Computed properties of Hf2Ti2S7Se (Cm)

Hf2Ti2S7Se was built from Hf2Sn2S7Se (Cm; itself made from SnS2 by substitution) by replacing Sn by Ti.

Method
VASP relaxed the cell in r2SCAN, with PBE PAW potentials (S, Ti_sv, Se, Hf_pv), a 450 eV cutoff, Gaussian smearing of 0.02 eV. That geometry also served for the hybrid PBE0 (VASP). A copy was also relaxed with PBEsol (GPAW).

Computing times, on virtual CPUs of a shared server
Method | k-points | One run
r2SCAN (VASP) | 4×4×4 | not given
r2SCAN (GPAW) | 4×4×4 | 5.7 min on 8 CPUs
PBEsol (GPAW) | 4×4×4 | 2.3 min on 4 CPUs
GLLB-SC (GPAW) | 4×4×4 | 4.9 min on 2 CPUs
PBE0 (VASP) | 2×2×2 | not given
One run is the wall time to compute the 12-atom cell from scratch, at fixed geometry with those k-points, plus any analysis of its bands, orbitals and charges, which differs between methods.

The formation energy's elemental references include the S8 molecule.

Structure
data_Hf2Ti2S7Se
_symmetry_space_group_name_H-M 'Cm'
_symmetry_Int_Tables_number 8
_cell_length_a 12.256
_cell_length_b 7.343
_cell_length_c 7.03
_cell_angle_alpha 90
_cell_angle_beta 124.38
_cell_angle_gamma 90
loop_
_atom_site_label
_atom_site_fract_x
_atom_site_fract_y
_atom_site_fract_z
S1 0.3826 0 0.1346
S2 0.1247 0.2681 0.6296
S3 0.8674 0 0.6143
S4 0.1264 0.2666 0.1314
S5 0.8714 0 0.1184
Se1 0.3743 0 0.6422
Ti1 0.6232 0 0.8632
Ti2 0.6284 0 0.3686
Hf1 0.3753 0.2534 0.3683

Hf has 5 S at 2.50 to 2.54 and 1 Se at 2.68 Å.

Properties
Property | Method and value
Band gap (eV) | r2SCAN gives 0.33, PBE0 gives 1.45
Formation energy (eV/atom) | r2SCAN gives −1.619, PBEsol gives −1.426
Volume per atom (Å³) | r2SCAN gives 21.76, PBEsol gives 20.75
Harmonic-mean electron mass (m_e) | r2SCAN gives 0.534
Harmonic-mean hole mass (m_e) | r2SCAN gives 0.56

In r2SCAN the conduction edge is mainly Ti d and Hf d. In GPAW, r2SCAN gives a harmonic-mean electron mass of 0.484 m_e.

Stability
At 0 K, the machine-learned potential PET-MAD-S 1.6 finds no imaginary vibration at the zone centre.